Hexagonal Ag2LaZn3 from first principles

This crystal was derived from Mg2LaZn3 (P6/mmm) by replacing Mg by Ag.

Method
Our DFT code relaxed the cell in r2SCAN, with our DFT code's soft PAW datasets, plane waves to 500 eV, Gaussian smearing of 0.1 eV. A copy was also relaxed with PBEsol (our DFT code).

Computing times, on virtual CPUs of a shared AMD EPYC server
Method | k-points | One run
r2SCAN (our DFT code) | 8×8×9 | 33 s on 1 CPU
PBEsol (our DFT code) | 8×8×9 | 25 s on 1 CPU
MS2 (GPAW) | 8×8×9 | not given
r2SCAN-L (VASP) | 8×8×9 | not given
HSE06 (our DFT code) | 7×7×7 | 42 s on 6 CPUs
M06-SX (VASP) | 6×6×8 | not given
One run is the wall time to compute the 6-atom cell from scratch, at fixed geometry with those k-points, plus any analysis of its bands, orbitals and charges, which differs between methods. M06-SX (VASP) takes its exact exchange from every second k-point along each axis.

The plasma energy is the unscreened one, from the bands' slopes on the Fermi surface, which was sampled on a fine grid of its own, and not on the k-mesh. It is not the plasmon's energy, which is shifted by transitions between bands. Among metals that have been measured, Drude fits to optical data mostly come within 10% of such values for simple and noble metals. They are up to about 40% lower for transition metals and their compounds, and lower still for strongly correlated ones. The mean over directions is a root mean square. The resistivity is only the part that phonons cause in a perfect, ordered crystal, by the Boltzmann equation with harmonic phonons and no thermal expansion. In tests, half of 74 compounds measured 1.1 to 2 times r2SCAN's value, or 1.2 to 2.1 times PBEsol's, in part from their defects. A quarter measured more, carbides often several times as much, and a few about a third less than was computed. The mean over directions is the inverse of the mean conductivity, and is near a polycrystal's value.

Structure
{"space_group": "P6/mmm (No. 191)", "abc_angstrom": [5.449, 5.449, 4.479], "angles": [90, 90, 120], "sites": [["Ag", "2c", 0.3333, 0.6667, 0], ["Zn", "3g", 0, 0.5, 0.5], ["La", "1a", 0, 0, 0]]}

Properties
Property | Method and value
Formation energy (eV/atom) | r2SCAN gives −0.291, PBEsol gives −0.286
Volume per atom (Å³) | r2SCAN gives 19.19, PBEsol gives 18.63
Resistivity from phonons at 300 K (mean over directions), in μΩ cm | r2SCAN gives 24.9, PBEsol gives 22.9
Drude plasma energy (mean over directions), in eV | r2SCAN gives 5.07, PBEsol gives 4.95

It has no band gap in r2SCAN. It has none in HSE06 or M06-SX either.

Stability
At 0 K, r2SCAN finds no imaginary vibration in a supercell of 72 atoms.